Relaxed structures from a DFT study of B on Al's site in Y3Al5O12 (Ia-3d)

They can include metastable forms and reference structures, such as a clean host or a free molecule. Learned potentials proposed many of the starting structures, and made any amorphous part.

A periodic cell (Al19BO48Y12, charge -2), relaxed in r2SCAN:
80
Lattice="6.0052 6.0052 -6.0052 6.0052 6.0052 6.0052 6.0052 -6.0052 -6.0052" pbc="T T T"
O 11.69 0.616 -10.226
Al 10.549 0.007 -9.015
O 13.201 2.471 -8.579
O 9.379 1.189 -8.381
Al 11.981 3.03 -7.464
O 8.399 3.369 -7.213
O 7.755 -0.378 -6.624
O 6.566 -4.131 -6.434
O 11.407 1.798 -6.346
O 12.574 4.243 -6.321
Al 9.009 -1.48 -6.046
Y 9.003 1.501 -6.023
Al 9.012 4.511 -6.004
Y 15.005 4.504 -5.999
Al 11.967 6.025 -5.94
O 6.578 1.776 -5.685
O 7.777 5.635 -5.462
O 10.222 -0.35 -5.433
O 13.768 6.365 -5.38
O 8.335 -2.509 -4.816
O 14.456 2.632 -4.831
O 9.615 3.355 -4.809
Y 6.023 -3.052 -4.505
Al 6.051 3.021 -4.525
Y 12.006 3.063 -4.415
O 6.367 -0.559 -4.192
O 12.403 0.592 -4.236
O 11.552 5.428 -4.119
O 9.16 7.371 -3.787
O 8.619 1.218 -3.629
O 15.433 4.787 -3.622
O 4.855 2.41 -3.378
O 7.282 3.618 -3.389
O 13.186 8.381 -3.339
Al 8.969 -2.984 -3.048
Y 4.513 -0.037 -2.972
Al 7.505 0.013 -2.99
Y 10.514 0.012 -3.018
Al 3.081 2.961 -3.029
Al 9.062 2.995 -3.006
Y 13.439 5.88 -2.957
Y 7.709 6.035 -3.027
Al 14.985 8.975 -2.988
O 13.395 3.46 -2.651
O 4.764 -2.404 -2.614
O 10.771 2.265 -2.614
B 11.041 5.185 -2.648
O 8.641 -1.19 -2.383
O 2.704 1.172 -2.431
O 9.583 4.79 -2.445
O 6.382 0.606 -1.763
O 5.68 5.414 -1.795
O 11.468 6.424 -1.808
Al 11.936 3.26 -1.603
Y 6.031 3.028 -1.5
Y 11.934 8.955 -1.534
O 8.419 2.652 -1.207
O 3.668 3.382 -1.211
O 9.611 8.656 -1.245
O 4.222 -0.368 -0.594
O 10.201 0.357 -0.573
O 7.825 6.357 -0.623
O 11.316 4.205 -0.175
Al 12.014 0.048 -0.033
Y 2.985 1.531 0.042
Al 8.984 1.489 0.014
Y 9.028 4.508 0.045
Al 6.023 6.018 -0.016
Al 11.954 5.985 0.014
Al 9.03 7.505 -0.041
O 5.411 1.803 0.344
O 11.424 10.219 0.345
O 6.608 4.212 0.386
O 10.204 6.399 0.657
O 9.56 2.593 1.251
Al 5.988 2.982 1.507
O 8.623 4.762 2.404
O 4.769 3.627 2.604
Al 7.517 6.013 3
O 6.361 5.408 4.197

A periodic cell (Al19BO48Y12, charge +1, atomic moments summing to 0.9 μB), relaxed in r2SCAN:
80
Lattice="6.0052 6.0052 -6.0052 6.0052 6.0052 6.0052 6.0052 -6.0052 -6.0052" pbc="T T T"
O 11.651 0.616 -10.207
Al 10.495 0 -9.009
Al 9.003 2.992 -8.993
Al 15.018 3.049 -8.951
O 13.272 2.373 -8.628
O 9.359 1.205 -8.386
Al 12.03 3.001 -7.497
O 8.399 3.377 -7.213
O 7.755 -0.398 -6.607
O 6.602 -4.211 -6.392
O 11.424 1.772 -6.383
O 12.58 4.233 -6.328
Al 8.99 -1.525 -5.991
Y 9.003 1.481 -6.032
Al 9.01 4.505 -5.993
Y 15.011 4.525 -5.981
O 6.575 1.772 -5.684
O 10.208 -0.383 -5.405
O 7.806 5.663 -5.384
O 13.761 6.403 -5.405
O 8.455 -2.723 -4.762
O 14.404 2.629 -4.8
O 9.615 3.346 -4.806
Y 6.001 -3.022 -4.51
Al 6.025 3.004 -4.515
Y 11.996 2.984 -4.498
O 6.371 -0.625 -4.22
O 12.371 0.604 -4.217
O 11.531 5.496 -4.105
O 8.626 1.202 -3.618
O 15.364 4.8 -3.626
O 9.63 7.009 -3.486
O 4.81 2.419 -3.373
O 7.268 3.632 -3.384
O 13.207 8.403 -3.354
Al 9.012 2.956 -3.062
Y 4.512 0 -3.005
Al 7.489 0 -3.004
Y 10.508 -0.001 -3.003
Al 15.009 3.014 -3.02
Y 7.494 6.004 -3.003
B 10.666 6.005 -3.004
Y 13.474 6.005 -3.003
O 13.207 3.608 -2.653
O 4.81 -2.42 -2.633
O 10.771 2.426 -2.638
O 9.63 5.001 -2.521
O 8.625 -1.202 -2.389
O 2.64 1.216 -2.409
O 11.53 6.514 -1.901
O 6.371 0.624 -1.787
O 5.645 5.39 -1.805
Y 6.002 3.023 -1.498
Al 11.996 3.019 -1.506
Y 11.995 9.027 -1.507
O 8.456 2.723 -1.245
O 3.589 3.383 -1.233
O 9.614 8.663 -1.202
O 4.214 -0.372 -0.614
O 10.208 0.383 -0.602
O 7.806 6.348 -0.623
O 11.362 4.205 -0.36
Y 2.993 1.489 -0.084
Al 5.969 0.026 0.019
Al 12.007 0.009 0
Al 8.99 1.525 -0.016
Al 6.002 5.996 -0.002
Al 11.974 5.979 -0.021
Al 9.01 7.506 -0.014
Y 8.999 4.516 0.082
O 5.357 1.801 0.357
O 6.602 4.211 0.385
O 11.425 10.239 0.377
O 10.219 6.377 0.612
O 9.594 2.622 1.231
Al 5.991 2.986 1.504
O 8.645 4.789 2.408
O 4.766 3.579 2.636
Al 7.502 6.005 3.002
O 6.366 5.402 4.216

A periodic cell (Al19BO48Y12, charge +3, atomic moments summing to 0.9 μB), relaxed in r2SCAN:
80
Lattice="6.0052 6.0052 -6.0052 6.0052 6.0052 6.0052 6.0052 -6.0052 -6.0052" pbc="T T T"
O 11.683 0.621 -10.188
Al 10.511 0.006 -9.009
Al 9.014 2.994 -8.971
O 13.318 2.397 -8.622
O 9.354 1.191 -8.368
Al 12.03 3.002 -7.495
O 8.42 3.381 -7.179
O 7.766 -0.388 -6.599
O 6.629 -4.215 -6.405
O 11.43 1.744 -6.407
O 12.527 4.248 -6.286
Al 6.009 -5.982 -5.981
Al 9.002 -1.515 -5.984
Al 5.986 -0.057 -5.961
Y 9.001 1.49 -6.011
Al 9.051 4.533 -5.993
Y 15.019 4.521 -5.951
O 6.568 1.77 -5.692
O 10.216 -0.382 -5.389
O 13.695 6.369 -5.381
O 7.859 5.694 -5.347
O 14.418 2.624 -4.819
O 9.705 3.433 -4.758
O 8.485 -2.73 -4.75
Y 5.994 -3.048 -4.5
Y 12.071 2.803 -4.518
Al 6.041 3.006 -4.513
O 6.4 -0.632 -4.221
O 12.381 0.57 -4.22
O 11.024 5.712 -4.065
O 10.043 6.71 -3.763
O 8.66 1.252 -3.663
O 15.359 4.829 -3.64
O 4.806 2.436 -3.387
O 7.291 3.637 -3.386
O 13.168 8.363 -3.319
Y 4.501 0.011 -3.064
Al 7.511 0.068 -3.063
Y 10.517 0.044 -2.964
Al 9.043 2.977 -2.999
Al 15.026 3.039 -3.046
Y 7.492 5.965 -2.964
Y 13.537 6.043 -2.962
Al 8.959 -2.762 -2.929
O 13.143 3.704 -2.713
O 4.817 -2.426 -2.633
O 10.809 2.378 -2.639
B 10.527 5.765 -2.573
O 2.613 1.25 -2.452
O 8.611 -1.107 -2.343
O 9.531 4.854 -2.281
O 6.382 0.673 -1.874
O 5.656 5.373 -1.814
O 11.493 6.354 -1.792
Y 6.005 3.04 -1.516
Al 12.005 3.026 -1.503
Y 12.018 9.093 -1.484
O 3.556 3.413 -1.261
O 9.615 8.63 -1.264
O 8.424 2.656 -1.221
O 4.229 -0.337 -0.669
O 10.204 0.375 -0.556
O 7.802 6.342 -0.626
O 11.388 4.165 -0.307
Al 6.014 0.075 -0.208
Y 2.97 1.517 -0.183
Al 8.964 1.498 0.017
Al 6 5.964 -0.009
Al 9.02 7.488 -0.03
Y 8.986 4.478 0.1
O 5.393 1.792 0.311
O 6.598 4.201 0.39
O 11.438 10.252 0.393
O 10.215 6.358 0.619
O 9.56 2.589 1.265
Al 5.976 2.974 1.503
O 8.639 4.768 2.437
O 4.748 3.584 2.642
Al 7.509 5.987 3.01
O 6.375 5.408 4.238

A periodic cell (Al19BO48Y12, charge +2), relaxed in r2SCAN:
80
Lattice="6.0052 6.0052 -6.0052 6.0052 6.0052 6.0052 6.0052 -6.0052 -6.0052" pbc="T T T"
O 11.633 0.631 -10.204
Al 10.489 0.007 -9.004
O 13.254 2.406 -8.628
O 9.33 1.2 -8.386
Al 12.019 3.027 -7.495
O 8.36 3.391 -7.233
O 7.754 -0.455 -6.543
O 6.589 -4.173 -6.369
O 11.432 1.77 -6.408
O 12.551 4.257 -6.308
Y 9.073 1.476 -6.074
Al 9.026 -1.536 -5.971
Al 8.983 4.505 -6.011
Y 14.974 4.524 -6.005
Al 6.014 -0.221 -5.818
O 6.692 1.769 -5.601
O 10.229 -0.367 -5.414
O 7.773 5.657 -5.408
O 13.726 6.401 -5.373
O 9.634 3.333 -4.857
O 8.448 -2.698 -4.755
O 14.421 2.631 -4.814
Y 5.979 -3.062 -4.477
Y 12.013 2.947 -4.512
Al 5.955 3.102 -4.491
O 12.376 0.628 -4.253
O 6.373 -0.689 -4.13
O 11.431 5.577 -4.015
O 8.589 1.226 -3.644
O 15.326 4.833 -3.615
O 9.524 7.067 -3.599
O 4.784 2.436 -3.388
O 7.241 3.623 -3.415
B 10.202 5.85 -3.423
O 13.161 8.374 -3.363
Al 9.022 3.009 -3.069
Al 9.027 -2.967 -2.975
Y 4.477 -0.013 -2.953
Al 7.503 0.01 -2.965
Y 10.475 0.063 -3.034
Al 15 3.028 -3.017
Y 7.507 6.032 -2.986
Y 13.468 6.013 -2.964
Al 14.983 8.999 -2.994
O 10.782 2.392 -2.662
O 13.189 3.638 -2.667
O 9.5 4.891 -2.687
O 4.77 -2.417 -2.614
O 8.639 -1.193 -2.371
O 2.635 1.244 -2.409
O 6.361 0.633 -1.783
O 5.64 5.396 -1.806
Y 12.035 9.332 -1.602
Y 5.999 3.029 -1.513
Al 11.983 3.014 -1.524
O 8.44 2.718 -1.245
O 3.592 3.388 -1.235
O 9.634 8.653 -1.239
O 12.047 7.279 -0.88
O 4.203 -0.363 -0.586
O 10.181 0.398 -0.585
O 7.838 6.354 -0.629
O 11.345 4.221 -0.397
Y 2.981 1.508 -0.054
Al 5.965 0.062 -0.012
Al 11.981 0.074 0.011
Al 8.957 1.526 -0.007
Al 6.017 5.997 -0.019
Al 9.062 7.502 -0.017
Y 8.961 4.509 0.093
O 5.356 1.813 0.325
O 6.609 4.215 0.372
O 11.391 10.271 0.356
O 10.235 6.336 0.676
O 9.567 2.625 1.241
Al 5.972 2.985 1.478
O 8.592 4.789 2.423
O 4.784 3.669 2.603
Al 7.498 6.066 2.975
O 6.348 5.541 4.207

A periodic cell (Al39BO96Y24), relaxed in r2SCAN:
160
Lattice="0 0 -12.0104 0 12.0104 0 12.0104 0 0" pbc="T T T"
Al 5.951 0.02 -11.974
Al 12.008 0.004 -11.998
Al 8.977 1.493 -11.997
Al 3.01 4.482 -11.997
Y 9.011 4.498 -12.007
Al 0.005 5.998 -12.004
Al 9.014 7.504 -12.006
Al 3.009 10.506 -12.001
Y 8.996 10.509 -11.99
O 5.382 1.806 -11.663
O 6.614 4.211 -11.64
O 0.613 7.792 -11.635
O 11.419 10.227 -11.632
O 7.743 0.368 -11.381
O 4.221 5.625 -11.405
O 10.23 6.372 -11.398
O 1.802 11.651 -11.4
O 9.599 2.624 -10.791
O 2.447 3.312 -10.778
O 8.403 8.633 -10.793
O 3.626 9.355 -10.814
Y 0.012 2.982 -10.509
Al 5.999 2.993 -10.512
Al 0.032 9.021 -10.501
Y 5.987 8.996 -10.491
O 11.659 0.61 -10.213
O 0.384 5.39 -10.22
O 6.379 6.608 -10.223
O 5.451 11.507 -10.112
O 8.649 4.786 -9.606
O 2.645 7.227 -9.608
O 9.36 10.805 -9.619
O 3.558 1.103 -9.512
O 7.206 2.391 -9.367
O 4.799 3.621 -9.38
O 10.817 8.424 -9.373
O 1.265 9.637 -9.376
Y 1.593 0 -9.008
B 4.505 0.001 -9.008
Y 7.416 0 -9.009
Al 10.509 0 -9.008
Al 3.058 2.967 -8.988
Al 9.011 2.99 -9.004
Al 1.516 6.005 -9.008
Y 4.504 6.005 -9.008
Al 7.516 6.005 -9.008
Y 10.522 6.006 -9.007
Al 3.058 9.044 -9.028
Al 9.01 9.021 -9.012
O 1.266 2.373 -8.64
O 10.817 3.587 -8.643
O 4.799 8.39 -8.636
O 7.207 9.619 -8.649
O 3.557 10.907 -8.504
O 9.36 1.205 -8.398
O 2.645 4.784 -8.407
O 8.649 7.225 -8.409
O 5.451 0.503 -7.905
O 6.379 5.403 -7.793
O 0.384 6.621 -7.796
O 11.659 11.4 -7.803
Al 0.032 2.989 -7.515
Y 5.987 3.015 -7.525
Y 0.012 9.029 -7.507
Al 5.999 9.018 -7.503
O 3.627 2.655 -7.202
O 8.403 3.377 -7.223
O 2.447 8.699 -7.237
O 9.599 9.386 -7.225
O 1.802 0.359 -6.616
O 10.23 5.638 -6.617
O 4.221 6.386 -6.611
O 7.743 11.642 -6.635
O 11.419 1.783 -6.384
O 0.613 4.218 -6.381
O 6.614 7.799 -6.376
O 5.382 10.205 -6.352
Al 3.009 1.505 -6.015
Y 8.996 1.501 -6.026
Y 3.004 4.517 -6.003
Al 9.014 4.506 -6.01
Al 0.005 6.013 -6.012
Al 6.011 6.011 -6.006
Al 3.01 7.529 -6.019
Y 9.011 7.512 -6.008
Y 3.021 10.528 -5.993
Al 8.977 10.518 -6.019
Al 5.951 11.99 -6.041
Al 12.008 12.007 -6.018
O 6.561 1.77 -5.697
O 5.406 4.226 -5.639
O 11.403 7.802 -5.643
O 0.606 10.226 -5.631
O 4.209 0.373 -5.387
O 7.8 5.64 -5.401
O 1.79 6.397 -5.415
O 10.202 11.646 -5.421
O 2.394 2.632 -4.797
O 9.615 3.365 -4.8
O 3.602 8.642 -4.782
O 8.395 9.384 -4.79
Al 5.998 2.989 -4.526
Y 12.007 2.999 -4.51
Y 6.004 9.006 -4.491
Al 12.004 9.013 -4.501
O 0.359 0.599 -4.222
O 11.643 5.408 -4.223
O 5.64 6.614 -4.214
O 6.364 11.41 -4.224
O 8.624 1.212 -3.618
O 3.369 4.793 -3.612
O 9.375 7.225 -3.6
O 2.629 10.795 -3.605
O 4.787 2.397 -3.383
O 7.218 3.593 -3.394
O 1.208 8.403 -3.368
O 10.788 9.62 -3.37
Al 1.492 0 -3.003
Y 4.503 0 -3.003
Al 7.492 0 -3.003
Y 10.496 0.001 -3.003
Al 2.997 3.002 -3.009
Al 9.003 2.996 -3.01
Y 1.501 6.005 -3.003
Al 4.504 6.005 -3.003
Y 7.508 6.005 -3.003
Al 10.509 6.005 -3.003
Al 2.997 9.009 -2.997
Al 9.003 9.014 -2.995
O 10.788 2.391 -2.635
O 1.208 3.606 -2.638
O 7.218 8.417 -2.611
O 4.787 9.614 -2.622
O 2.629 1.215 -2.4
O 9.375 4.785 -2.406
O 3.368 7.217 -2.394
O 8.624 10.798 -2.387
O 6.363 0.601 -1.781
O 5.64 5.396 -1.791
O 11.643 6.602 -1.782
O 0.359 11.412 -1.784
Y 6.004 3.005 -1.514
Al 12.005 2.998 -1.504
Al 5.999 9.022 -1.48
Y 12.007 9.011 -1.496
O 8.395 2.627 -1.216
O 3.602 3.369 -1.224
O 9.616 8.646 -1.206
O 2.394 9.378 -1.209
O 10.202 0.365 -0.584
O 1.79 5.613 -0.591
O 7.8 6.37 -0.604
O 4.209 11.638 -0.618
O 0.606 1.785 -0.374
O 11.403 4.208 -0.362
O 5.406 7.784 -0.366
O 6.562 10.24 -0.309
Y 3.021 1.483 -0.011
Al 6.011 5.999 0.001
Y 3.004 7.494 -0.002

A periodic cell (Al39BO96Y24, charge +2), relaxed in r2SCAN:
160
Lattice="0 0 -12.0104 0 12.0104 0 12.0104 0 0" pbc="T T T"
Al 8.986 1.496 -12.006
Al 3.015 4.488 -12
Al 3.013 10.507 -11.99
Y 9.032 10.488 -12.001
O 5.415 1.765 -11.652
O 6.611 4.199 -11.636
O 0.618 7.788 -11.639
O 11.407 10.223 -11.632
O 7.738 0.356 -11.385
O 4.226 5.628 -11.401
O 10.233 6.364 -11.398
O 1.788 11.641 -11.408
O 9.593 2.617 -10.788
O 2.446 3.318 -10.782
O 8.407 8.622 -10.796
O 3.665 9.397 -10.779
Y 0.006 3.006 -10.516
Al 6.019 2.969 -10.511
Y 6.04 8.866 -10.488
Al 0.018 9.006 -10.508
O 11.635 0.612 -10.225
O 0.383 5.385 -10.22
O 6.377 6.599 -10.221
O 5.394 11.629 -9.704
O 8.638 4.782 -9.606
O 2.646 7.224 -9.611
O 9.382 10.809 -9.624
O 3.379 1.087 -9.546
O 4.804 3.589 -9.383
O 10.806 8.417 -9.373
O 1.24 9.619 -9.377
O 7.221 2.362 -9.346
Y 1.442 0 -9.008
Y 7.594 0 -9.009
Al 10.523 0 -9.008
Al 3.021 3.001 -8.987
Al 9.021 3.01 -9.007
Al 1.508 6.005 -9.008
Y 4.492 6.006 -9.007
Al 7.522 6.006 -9.008
Y 10.519 6.006 -9.007
Al 3.021 9.01 -9.029
Al 9.021 9.001 -9.008
B 4.093 12.008 -9.012
O 7.221 9.649 -8.669
O 1.24 2.391 -8.639
O 10.806 3.594 -8.642
O 4.804 8.422 -8.632
O 3.379 10.922 -8.474
O 9.381 1.202 -8.392
O 2.646 4.786 -8.404
O 8.638 7.229 -8.408
O 5.396 0.369 -8.333
O 6.377 5.412 -7.794
O 0.383 6.626 -7.795
O 11.635 11.398 -7.79
Al 0.018 3.004 -7.508
Y 6.042 3.147 -7.527
Y 0.007 9.005 -7.5
Al 6.019 9.043 -7.504
O 3.667 2.611 -7.238
O 8.408 3.388 -7.22
O 2.446 8.693 -7.233
O 9.593 9.394 -7.228
O 1.789 0.368 -6.608
O 10.233 5.647 -6.617
O 4.226 6.383 -6.614
O 7.737 11.655 -6.63
O 11.407 1.787 -6.384
O 0.618 4.222 -6.377
O 6.61 7.813 -6.379
O 5.415 10.247 -6.363
Al 12.007 0 -6
Al 3.014 1.503 -6.026
Y 9.031 1.523 -6.015
Y 3.002 4.516 -6.001
Al 9.02 4.523 -6.003
Al 0.007 6.013 -6.006
Al 6.009 6.032 -5.995
Al 3.015 7.523 -6.015
Y 9.014 7.517 -6.001
Y 2.987 10.518 -5.976
Al 8.986 10.515 -6.009
O 6.516 1.742 -5.756
Al 6.042 11.925 -5.84
O 5.413 4.235 -5.634
O 11.403 7.802 -5.636
O 0.605 10.225 -5.631
O 4.251 0.36 -5.459
O 7.797 5.651 -5.404
O 1.795 6.392 -5.411
O 10.202 11.649 -5.418
O 2.41 2.626 -4.805
O 9.619 3.374 -4.8
O 3.612 8.646 -4.782
O 8.387 9.395 -4.78
Y 0.001 3.005 -4.506
Al 5.985 2.971 -4.541
Y 5.995 8.972 -4.48
Al 12.004 9.013 -4.495
O 0.359 0.603 -4.219
O 11.643 5.405 -4.221
O 5.641 6.625 -4.209
O 6.384 11.378 -4.164
O 8.632 1.21 -3.65
O 3.373 4.789 -3.614
O 9.37 7.229 -3.598
O 2.636 10.808 -3.617
O 4.782 2.372 -3.394
O 7.21 3.573 -3.411
O 1.215 8.413 -3.364
O 10.785 9.621 -3.367
Al 1.488 0 -3.003
Y 4.484 0 -3.001
Al 7.537 0 -3.001
Y 10.514 0 -3.002
Al 2.998 3.002 -3.014
Al 9.004 2.998 -3.014
Y 1.5 6.005 -3.003
Al 4.5 6.005 -3.003
Y 7.513 6.005 -3.003
Al 10.508 6.005 -3.003
Al 2.998 9.008 -2.992
Al 9.004 9.013 -2.991
O 10.785 2.39 -2.638
O 1.215 3.597 -2.642
O 7.21 8.437 -2.595
O 4.781 9.638 -2.61
O 2.636 1.202 -2.388
O 9.37 4.782 -2.408
O 3.373 7.222 -2.392
O 8.633 10.801 -2.354
O 6.384 0.633 -1.838
O 5.64 5.386 -1.796
O 11.643 6.605 -1.784
O 0.359 11.407 -1.787
Y 5.995 3.038 -1.525
Al 12.004 2.997 -1.51
Y 0.001 9.005 -1.499
Al 5.985 9.039 -1.464
O 8.388 2.616 -1.225
O 3.612 3.365 -1.224
O 9.619 8.636 -1.205
O 2.41 9.384 -1.201
O 10.202 0.362 -0.586
O 1.795 5.617 -0.595
O 7.797 6.359 -0.602
O 4.251 11.651 -0.547
O 0.605 1.785 -0.374
O 11.403 4.208 -0.369
O 5.413 7.776 -0.371
Al 6.041 0.086 -0.161
O 6.517 10.269 -0.249
Al 12.007 -0.001 -0.006
Y 2.986 1.492 -0.028
Y 9.014 4.494 -0.004
Al 0.007 5.997 0.001
Al 6.009 5.979 -0.01
Y 3.002 7.494 -0.005
Al 9.019 7.488 -0.002

A periodic cell (Al39BO96Y24, charge +2), relaxed in r2SCAN:
160
Lattice="0 0 -12.0104 0 12.0104 0 12.0104 0 0" pbc="T T T"
Al 8.966 1.489 -11.988
Al 3.01 4.484 -12.004
Al 12.009 5.993 -12.006
Al 9.014 7.494 -12
Al 2.983 10.496 -12.009
Y 9.008 10.501 -11.988
Al 11.995 12.008 -11.998
O 5.376 1.795 -11.673
O 6.612 4.205 -11.647
O 0.609 7.785 -11.631
O 11.402 10.226 -11.624
O 4.218 5.63 -11.409
O 10.223 6.359 -11.388
O 1.782 11.642 -11.395
O 7.734 0.361 -11.346
O 9.58 2.625 -10.782
O 2.452 3.315 -10.778
O 8.404 8.631 -10.784
O 3.633 9.357 -10.824
Al 5.994 2.98 -10.534
Y 12.007 2.996 -10.521
Y 6.013 8.947 -10.5
Al 0.023 9.015 -10.502
O 11.64 0.613 -10.204
O 0.376 5.378 -10.219
O 6.375 6.623 -10.242
O 5.442 11.574 -9.992
O 3.526 1.05 -9.617
O 8.623 4.788 -9.591
O 2.629 7.231 -9.615
O 9.337 10.825 -9.592
O 7.18 2.369 -9.369
O 4.801 3.648 -9.404
O 10.809 8.431 -9.371
O 1.253 9.633 -9.373
B 4.209 11.853 -9.407
Y 1.5 0.008 -8.998
Y 7.488 -0.001 -8.954
Al 10.508 -0.001 -8.997
Al 3.03 3.031 -8.99
Al 9.007 2.999 -9.01
Al 1.499 6.01 -9.014
Y 10.519 6.004 -9.007
Y 4.488 6.055 -9.035
Al 7.527 6.057 -9.037
Al 3.03 9.014 -9.05
Al 9.019 9.02 -8.997
O 1.268 2.377 -8.651
O 10.806 3.575 -8.639
O 4.798 8.397 -8.646
O 7.206 9.642 -8.647
O 3.518 10.908 -8.639
O 9.349 1.198 -8.381
O 2.645 4.803 -8.41
O 8.655 7.245 -8.405
O 6.38 5.524 -7.803
O 0.378 6.626 -7.797
O 11.652 11.401 -7.79
Y 6.06 3.318 -7.605
Al 0.036 2.991 -7.521
Y 0.009 9.009 -7.502
Al 6.006 9.008 -7.513
O 3.637 2.636 -7.249
O 8.391 3.383 -7.226
O 2.467 8.722 -7.237
O 9.622 9.374 -7.209
O 6.045 1.235 -6.938
O 1.836 0.344 -6.623
O 10.23 5.631 -6.616
O 4.218 6.39 -6.609
O 7.78 11.568 -6.54
O 11.439 1.769 -6.394
O 0.619 4.215 -6.387
O 6.613 7.823 -6.356
O 5.371 10.216 -6.39
Al 3.059 1.491 -6.024
Y 9.101 1.479 -6.044
Y 2.976 4.516 -6.017
Al 9.017 4.503 -6.003
Al 0.002 6.008 -6.009
Al 6.003 6.065 -5.993
Al 3.006 7.529 -6.02
Y 9.026 7.502 -5.994
Al 9.038 10.475 -5.965
Al 0.026 11.996 -6
Y 2.974 10.509 -5.91
Al 6.032 11.785 -5.813
O 5.397 4.246 -5.656
O 6.675 1.751 -5.645
O 11.401 7.793 -5.635
O 0.618 10.213 -5.622
O 7.789 5.636 -5.41
O 1.786 6.395 -5.422
O 10.247 11.63 -5.397
O 4.247 0.333 -5.346
O 2.421 2.62 -4.814
O 9.623 3.341 -4.816
O 3.612 8.628 -4.77
O 8.409 9.357 -4.756
Y 0.009 2.994 -4.513
Al 5.933 3.07 -4.498
Y 6.001 8.939 -4.451
Al 12.007 8.996 -4.492
O 0.377 0.599 -4.222
O 11.644 5.391 -4.224
O 5.639 6.611 -4.205
O 6.38 11.332 -4.123
O 8.605 1.196 -3.641
O 3.373 4.784 -3.624
O 9.376 7.209 -3.588
O 2.621 10.782 -3.591
O 4.78 2.384 -3.388
O 7.216 3.571 -3.424
O 1.209 8.387 -3.362
O 10.793 9.61 -3.363
Al 2.99 2.998 -3.016
Al 9.008 2.977 -3.021
Y 1.493 5.998 -3
Al 4.497 5.996 -2.995
Y 7.52 6.004 -2.99
Al 10.51 5.985 -3
Al 2.989 8.988 -2.983
Al 9.014 8.997 -2.977
Al 1.487 12.004 -2.993
Y 10.507 12.002 -2.994
Y 4.482 11.983 -2.947
Al 7.52 11.999 -2.948
O 10.787 2.375 -2.646
O 1.208 3.588 -2.646
O 7.213 8.413 -2.595
O 4.774 9.608 -2.603
O 2.632 1.202 -2.392
O 9.366 4.762 -2.415
O 3.366 7.206 -2.386
O 8.644 10.79 -2.35
O 6.365 0.603 -1.771
O 5.643 5.378 -1.798
O 11.638 6.59 -1.781
O 0.352 11.409 -1.778
Y 6.005 3.007 -1.51
Al 11.996 2.991 -1.509
Al 5.993 9.025 -1.465
Y 11.999 8.995 -1.489
O 8.386 2.609 -1.224
O 3.601 3.37 -1.234
O 9.616 8.634 -1.195
O 2.379 9.371 -1.212
O 10.194 0.368 -0.573
O 1.784 5.608 -0.593
O 7.801 6.36 -0.606
O 4.21 11.638 -0.571
O 0.598 1.781 -0.371
O 11.392 4.201 -0.37
O 5.405 7.775 -0.372
O 6.54 10.25 -0.282
Al 5.978 0.043 -0.002
Y 2.98 1.494 -0.048
Y 9.011 4.492 -0.006
Al 6.008 5.992 -0.012
Y 2.993 7.489 -0.019

A periodic cell (Al19BO48Y12, charge +2), relaxed in r2SCAN:
80
Lattice="6.0052 6.0052 -6.0052 6.0052 6.0052 6.0052 6.0052 -6.0052 -6.0052" pbc="T T T"
Al 12.017 0.016 -11.99
O 11.679 0.618 -10.192
Al 10.506 0.006 -9.008
Al 9.004 2.992 -8.976
O 13.322 2.397 -8.625
O 9.343 1.192 -8.378
Al 12.039 3.005 -7.494
O 8.409 3.385 -7.192
O 7.761 -0.394 -6.594
O 6.63 -4.216 -6.403
O 11.442 1.746 -6.412
O 12.53 4.247 -6.282
Al 9 -1.514 -5.988
Al 5.982 -0.061 -5.972
Y 8.995 1.494 -6.01
Al 9.048 4.518 -5.98
Y 15.011 4.521 -5.948
O 6.569 1.77 -5.684
O 10.216 -0.375 -5.407
O 7.842 5.68 -5.358
O 13.704 6.373 -5.387
O 14.415 2.624 -4.817
O 9.676 3.377 -4.78
O 8.489 -2.725 -4.747
Y 5.993 -3.051 -4.5
Y 12.033 2.833 -4.511
Al 6.036 3.005 -4.513
O 6.393 -0.63 -4.213
O 12.382 0.58 -4.221
O 11.164 5.72 -4.082
O 10.096 6.751 -3.729
O 8.648 1.238 -3.643
O 15.352 4.825 -3.633
O 4.804 2.435 -3.382
O 7.286 3.635 -3.389
O 13.16 8.374 -3.329
Y 4.496 0.003 -3.051
Y 10.514 0.038 -2.975
Al 7.498 0.062 -3.04
Al 9.051 2.987 -3.013
Al 15.018 3.036 -3.04
Y 7.535 5.959 -2.991
Y 13.485 6.04 -2.97
Al 8.974 -2.769 -2.931
O 13.146 3.69 -2.707
O 4.819 -2.433 -2.632
O 10.805 2.367 -2.632
B 10.537 5.81 -2.633
O 2.617 1.244 -2.439
O 8.604 -1.117 -2.336
O 9.545 4.86 -2.314
O 6.367 0.656 -1.845
O 5.667 5.376 -1.822
O 11.497 6.355 -1.768
Y 6.008 3.04 -1.517
Al 12.001 3.023 -1.503
Y 12.008 9.074 -1.49
O 3.554 3.407 -1.257
O 9.612 8.63 -1.26
O 8.426 2.659 -1.225
O 4.217 -0.346 -0.665
O 10.204 0.374 -0.557
O 7.809 6.342 -0.627
O 11.384 4.155 -0.3
Al 5.986 0.075 -0.148
Y 2.984 1.506 -0.147
Al 8.964 1.499 0.014
Al 6.005 5.968 -0.014
Al 9.021 7.49 -0.026
Y 9.002 4.481 0.078
O 5.383 1.817 0.293
O 6.599 4.205 0.389
O 11.428 10.246 0.389
O 10.213 6.361 0.632
O 9.563 2.592 1.259
Al 5.956 2.982 1.504
O 8.639 4.77 2.43
O 4.753 3.628 2.65
Al 7.508 5.99 3.009
O 6.374 5.407 4.234
